Computed properties of YPt2Li (I4/mmm)

This crystal was derived from YPt2Cu (I4/mmm) by replacing Cu by Li.

The geometry is from r2SCAN (our DFT code, 500 eV cutoff) under symmetry constraints. Values from PBEsol (our DFT code) follow a separate relaxation.

Computing times, on virtual CPUs of a shared AMD EPYC server
Method | k-points | One run
r2SCAN (our DFT code) | 12×12×12 | 54 s on 1 CPU
PBEsol (our DFT code) | 12×12×12 | 24 s on 1 CPU
r2SCAN+SOC (our DFT code) | 12×12×12 | 94 s on 1 CPU
HSE06 (our DFT code) | 10×10×10 | 37 s on 6 CPUs
M06-SX (VASP) | 10×10×10 | not given
RPA@r2SCAN (VASP) | n/a | not given
One run is the wall time to compute the 4-atom cell from scratch, at fixed geometry with those k-points, plus any analysis of its bands, orbitals and charges, which differs between methods. M06-SX (VASP) takes its exact exchange from every second k-point along each axis. The RPA's time for a cell covers about twenty starts of its program, on the primitive cell and several k-meshes, which count as one run.

The plasma energy is the unscreened one, from the bands' slopes on the Fermi surface, which was sampled on a fine grid of its own, and not on the k-mesh. It is not the plasmon's energy, which is shifted by transitions between bands. Among metals that have been measured, Drude fits to optical data mostly come within 10% of such values for simple and noble metals. They are up to about 40% lower for transition metals and their compounds, and lower still for strongly correlated ones. The mean over directions is a root mean square. Spin-orbit coupling can matter with Pt: in tests on metals with 5d elements, it lowered the plasma energy by 5% typically and 17% at most. The product ρλ of resistivity and mean free path follows from the Fermi surface alone, which was sampled on a fine grid of its own, and not on the k-mesh. It assumes one mean free path λ for all electrons, and gives neither ρ nor λ by itself. The smaller it is, the less resistivity a thin film's or wire's surfaces add. As a guide to real films it is rough: among metals that have been measured, fits to resistivity against thickness match it for some, and are larger for most, at times tenfold. The mean over directions is a harmonic one. Spin-orbit coupling can matter with Pt: in tests on W and Pt, it raised ρλ by 10 to 25%.

Property | Method and value
Formation energy (eV/atom) | r2SCAN gives −0.961, PBEsol gives −0.854
Volume per atom (Å³) | r2SCAN gives 17.56, PBEsol gives 17.04
Drude plasma energy (mean over directions), in eV | r2SCAN gives 5.99, PBEsol gives 5.58
Resistivity times mean free path, ρλ (mean over directions), in 10⁻¹⁶ Ω m² | r2SCAN gives 12.8, PBEsol gives 12.3

It has no band gap in r2SCAN. It has none in HSE06 or M06-SX either.

At 0 K, BEEF-vdW in the program VASP finds no imaginary vibration at the zone centre, though the machine-learned potential PET-OMAD-S finds a vibration that is very soft or unstable. The RPA's numerical error is about 5 meV per atom in a crystal with a clear gap and 15 in one without, or at times three times that, so it doesn't resolve smaller differences. In RPA@r2SCAN (VASP), at the r2SCAN geometry, this crystal's formation energy from the elements is −0.899 eV/atom.

The crystal is tetragonal (I4/mmm). Its primitive cell in extended XYZ format, in Å:
4
Lattice="-2.1772 2.1772 3.7037 2.1772 -2.1772 3.7037 2.1772 2.1772 -3.7037" pbc="T T T"
Li 0 0 3.704
Y 0 0 0
Pt 0 2.177 1.852
Pt 2.177 0 1.852